Crystal record: TiNbO4 (P-421m)

This crystal was derived from TiVO4 (P-421m; itself made from VO2 by substitution) by replacing V by Nb.

The geometry is from PBEsol (VASP, 520 eV cutoff) under symmetry constraints. Values from the machine-learned potential SevenNet-l3i5 follow a separate relaxation.

Computing times, on virtual CPUs of a shared server
Method | k-points | One run
PBEsol (VASP) | 7×7×5 | 3.2 min on 1 CPU
SevenNet-l3i5 | n/a | 1 s on 1 CPU
One run is the wall time to compute the 12-atom cell from scratch, at fixed geometry with those k-points, plus any analysis of its bands, orbitals and charges, which differs between methods.

The density of states is a broadened average over interpolated bands, and can be 20% or more from the value at the Fermi level itself.

The crystal is tetragonal, P-421m (No. 113), with a = 4.720 Å, c = 5.956 Å. Its sites are O 4e (0.300, 0.200, 0.377), 4e (0.198, 0.698, 0.126); Ti 2c (0, 1/2, 0.378); Nb 2c (1/2, 0, 0.131).

Property | Method and value
Formation energy (eV/atom) | PBEsol gives −2.906
Volume per atom (Å³) | PBEsol gives 11.06, SevenNet-l3i5 gives 11.54
Bulk modulus (GPa) | SevenNet-l3i5 gives 201
Density of states within 0.4 eV of E_F (states/eV per atom) | PBEsol gives 0.52

It has no band gap in PBEsol, and the states at the Fermi level are mainly Ti d and Nb d.

A sample of this composition has been made, with a cell that fits P42/mnm (quoted by Hiroi, 2015).

At 0 K, SevenNet-l3i5 finds no imaginary vibration in a supercell of 48 atoms.